Relaxed structures: In2TiF6

Shear strain was applied to In2TiF6 between [001] and [010]. The strain is the decrease of the right angle between them, in hundredths of a radian. Indices refer to the conventional cell of the ordered crystal (C2/m). Only the atoms relaxed in the strained cells.

In2TiF6 (C2/m), +1.5% shear strain between [001] and [010], relaxed in PBEsol (our DFT code) (doubtful):
{"group": "P-1", "cell": {"a": 5.007, "b": 5.035, "c": 6.75, "alpha": 105.18, "beta": 103.93, "gamma": 96.78}, "sites": [["F", "2i", 0.1008, 0.7525, 0.7843], ["F", "2i", 0.2433, 0.8989, 0.2118], ["F", "2i", 0.2914, 0.2887, 0.0119], ["In", "2i", 0.3593, 0.3553, 0.6726], ["Ti", "1a", 0, 0, 0]]}

In2TiF6 (C2/m), +1.5% shear strain between [001] and [010], relaxed in r2SCAN (our DFT code) (doubtful: it relaxed to a cell whose proportions differ from the given one's by over 8%):
{"group": "P-1", "cell": {"a": 4.928, "b": 4.958, "c": 7.289, "alpha": 105.83, "beta": 104.58, "gamma": 97.39}, "sites": [["F", "2i", 0.0911, 0.7375, 0.7998], ["F", "2i", 0.2549, 0.9061, 0.1971], ["F", "2i", 0.2976, 0.2914, 0.0055], ["In", "2i", 0.3564, 0.3512, 0.6881], ["Ti", "1a", 0, 0, 0]]}

In2TiF6 (C2/m), +1.5% shear strain between [001] and [010], relaxed in LDA (CP2K):
{"group": "P-1", "cell": {"a": 4.864, "b": 4.89, "c": 6.384, "alpha": 104.07, "beta": 102.82, "gamma": 96.97}, "sites": [["F", "2i", 0.1187, 0.7656, 0.7749], ["F", "2i", 0.2271, 0.877, 0.2201], ["F", "2i", 0.302, 0.295, 0.0266], ["In", "2i", 0.3435, 0.3396, 0.6565], ["Ti", "1a", 0, 0, 0]]}

In2TiF6 (C2/m), +3% shear strain between [001] and [010], relaxed in PBEsol (our DFT code) (doubtful):
{"group": "P-1", "cell": {"a": 4.993, "b": 5.05, "c": 6.751, "alpha": 105.8, "beta": 103.31, "gamma": 96.79}, "sites": [["F", "2i", 0.1006, 0.7503, 0.7823], ["F", "2i", 0.2408, 0.8983, 0.2098], ["F", "2i", 0.2931, 0.2872, 0.012], ["In", "2i", 0.3614, 0.3532, 0.6726], ["Ti", "1a", 0, 0, 0]]}

In2TiF6 (C2/m), +3% shear strain between [001] and [010], relaxed in r2SCAN (our DFT code) (doubtful: it relaxed to a cell whose proportions differ from the given one's by over 8%):
{"group": "P-1", "cell": {"a": 4.913, "b": 4.973, "c": 7.289, "alpha": 106.46, "beta": 103.96, "gamma": 97.39}, "sites": [["F", "2i", 0.0931, 0.737, 0.7983], ["F", "2i", 0.2541, 0.9077, 0.1957], ["F", "2i", 0.2973, 0.292, 0.0056], ["In", "2i", 0.3591, 0.3485, 0.6882], ["Ti", "1a", 0, 0, 0]]}

In2TiF6 (C2/m), +3% shear strain between [001] and [010], relaxed in LDA (CP2K) (doubtful: the cells may differ in a second way, such as a distortion that only some of them made, so their differences needn't come from the stated change):
{"group": "P-1", "cell": {"a": 4.851, "b": 4.904, "c": 6.384, "alpha": 104.69, "beta": 102.19, "gamma": 96.97}, "sites": [["F", "2i", 0.0879, 0.7385, 0.7685], ["F", "2i", 0.1944, 0.8494, 0.2137], ["F", "2i", 0.3328, 0.2597, 0.0263], ["In", "2i", 0.3477, 0.3392, 0.6592], ["Ti", "1a", 0, 0, 0]]}

In2TiF6 (C2/m), +4.5% shear strain between [001] and [010], relaxed in PBEsol (our DFT code) (doubtful):
{"group": "P-1", "cell": {"a": 4.979, "b": 5.064, "c": 6.752, "alpha": 106.42, "beta": 102.68, "gamma": 96.79}, "sites": [["F", "2i", 0.1002, 0.7479, 0.7803], ["F", "2i", 0.238, 0.8974, 0.2079], ["F", "2i", 0.295, 0.2853, 0.0121], ["In", "2i", 0.3634, 0.3515, 0.6726], ["Ti", "1a", 0, 0, 0]]}

In2TiF6 (C2/m), +4.5% shear strain between [001] and [010], relaxed in r2SCAN (our DFT code) (doubtful: it relaxed to a cell whose proportions differ from the given one's by over 8%):
{"group": "P-1", "cell": {"a": 4.899, "b": 4.989, "c": 7.29, "alpha": 107.08, "beta": 103.33, "gamma": 97.4}, "sites": [["F", "2i", 0.0937, 0.7351, 0.7967], ["F", "2i", 0.2517, 0.9076, 0.1942], ["F", "2i", 0.2987, 0.2909, 0.0059], ["In", "2i", 0.3615, 0.3458, 0.6882], ["Ti", "1a", 0, 0, 0]]}

In2TiF6 (C2/m), +4.5% shear strain between [001] and [010], relaxed in LDA (CP2K) (doubtful: the cells may differ in a second way, such as a distortion that only some of them made, so their differences needn't come from the stated change):
{"group": "P-1", "cell": {"a": 4.839, "b": 4.917, "c": 6.385, "alpha": 105.32, "beta": 101.57, "gamma": 96.98}, "sites": [["F", "2i", 0.0843, 0.739, 0.7629], ["F", "2i", 0.1906, 0.8425, 0.2074], ["F", "2i", 0.3356, 0.2572, 0.0274], ["In", "2i", 0.3486, 0.3381, 0.6598], ["Ti", "1a", 0, 0, 0]]}
